Relaxed structures: Ba3In2O6

In Ba3In2O6, one Ba atom in 9 (8-fold site) was replaced by Na or Lu. All runs used one cell of 33 atoms, in which the atoms and the lattice relaxed.

Lu substituting for Ba (8-fold site) in Ba3In2O6 (I4/mmm), 1 in 9, relaxed in r2SCAN (VASP):
{"group": "Fmmm", "cell": {"a": 5.952, "b": 17.829, "c": 20.995}, "sites": [["Ba", "8h", 0, 0.1678, 0.5], ["Ba", "8i", 0, 0, 0.1817], ["Ba", "16m", 0, 0.1647, 0.3175], ["In", "8i", 0, 0, 0.4082], ["In", "16m", 0, 0.1647, 0.0973], ["Lu", "4a", 0, 0, 0], ["O", "8i", 0, 0, 0.3076], ["O", "16j", 0.25, 0.25, 0.0881], ["O", "16m", 0, 0.1593, 0.1975], ["O", "32p", 0.2314, 0.0773, 0.0714]]}

Lu substituting for Ba (8-fold site) in Ba3In2O6 (I4/mmm), 1 in 9, relaxed in PBEsol (VASP):
{"group": "Fmmm", "cell": {"a": 5.925, "b": 17.747, "c": 20.798}, "sites": [["Ba", "8h", 0, 0.1677, 0.5], ["Ba", "8i", 0, 0, 0.1815], ["Ba", "16m", 0, 0.1642, 0.3177], ["In", "8i", 0, 0, 0.4079], ["In", "16m", 0, 0.1647, 0.0977], ["Lu", "4a", 0, 0, 0], ["O", "8i", 0, 0, 0.3065], ["O", "16j", 0.25, 0.25, 0.088], ["O", "16m", 0, 0.1588, 0.1987], ["O", "32p", 0.231, 0.0772, 0.0711]]}
